Relaxed structures: Ag2InAsTe4

In Ag2InAsTe4, every Te atom was replaced by S or Se. Each began in the structure of Ag2InAsTe4, and the atoms and the lattice relaxed within its symmetry.

Ag2InAsTe4 (I-4), relaxed in PBEsol (Quantum ESPRESSO):
{"group": "I-4", "cell": {"a": 6.452, "c": 12.689}, "sites": [["Ag", "2a", 0, 0, 0], ["Ag", "2d", 0, 0.5, 0.75], ["As", "2c", 0, 0.5, 0.25], ["In", "2b", 0, 0, 0.5], ["Te", "8g", 0.2427, 0.2495, 0.8745]]}

Ag2InAsS4 (I-4), unstable to distortion according to a learned potential, relaxed in PBEsol (Quantum ESPRESSO):
{"group": "I-4", "cell": {"a": 5.796, "c": 11.329}, "sites": [["Ag", "2a", 0, 0, 0], ["Ag", "2d", 0, 0.5, 0.75], ["As", "2c", 0, 0.5, 0.25], ["In", "2b", 0, 0, 0.5], ["S", "8g", 0.2459, 0.2497, 0.3746]]}

Ag2InAsS4 (I-4), unstable to distortion according to a learned potential, relaxed in r2SCAN (VASP):
{"group": "I-4", "cell": {"a": 5.889, "c": 11.323}, "sites": [["Ag", "2a", 0, 0, 0], ["Ag", "2d", 0, 0.5, 0.75], ["As", "2c", 0, 0.5, 0.25], ["In", "2b", 0, 0, 0.5], ["S", "8g", 0.2398, 0.2495, 0.3745]]}

Ag2InAsSe4 (I-4), unstable to distortion according to a learned potential, relaxed in PBEsol (Quantum ESPRESSO):
{"group": "I-4", "cell": {"a": 6.066, "c": 11.838}, "sites": [["Ag", "2a", 0, 0, 0], ["Ag", "2d", 0, 0.5, 0.75], ["As", "2c", 0, 0.5, 0.25], ["In", "2b", 0, 0, 0.5], ["Se", "8g", 0.2497, 0.2501, 0.3744]]}

Ag2InAsSe4 (I-4), unstable to distortion according to a learned potential, relaxed in r2SCAN (VASP):
{"group": "I-4", "cell": {"a": 6.154, "c": 11.851}, "sites": [["Ag", "2a", 0, 0, 0], ["Ag", "2d", 0, 0.5, 0.75], ["As", "2c", 0, 0.5, 0.25], ["In", "2b", 0, 0, 0.5], ["Se", "8g", 0.244, 0.2498, 0.3745]]}

Ag2InAsSe4 (I-4), held on the lattice of Ag2InAsTe4, relaxed in HSE06 (VASP):
{"group": "I-4", "cell": {"a": 6.527, "c": 12.791}, "sites": [["Ag", "2a", 0, 0, 0], ["Ag", "2d", 0, 0.5, 0.75], ["As", "2c", 0, 0.5, 0.25], ["In", "2b", 0, 0, 0.5], ["Se", "8g", 0.2225, 0.2515, 0.3741]]}

Ag2InAsSe4 (I-4), held on the lattice of Ag2InAsTe4, relaxed in PBEsol (Quantum ESPRESSO):
{"group": "I-4", "cell": {"a": 6.452, "c": 12.689}, "sites": [["Ag", "2a", 0, 0, 0], ["Ag", "2d", 0, 0.5, 0.75], ["As", "2c", 0, 0.5, 0.25], ["In", "2b", 0, 0, 0.5], ["Se", "8g", 0.2375, 0.2513, 0.374]]}

Ag2InAsSe4 (I-4), held on the lattice of Ag2InAsTe4, relaxed in r2SCAN (VASP):
{"group": "I-4", "cell": {"a": 6.522, "c": 12.774}, "sites": [["Ag", "2a", 0, 0, 0], ["Ag", "2d", 0, 0.5, 0.75], ["As", "2c", 0, 0.5, 0.25], ["In", "2b", 0, 0, 0.5], ["Se", "8g", 0.2291, 0.2506, 0.3745]]}
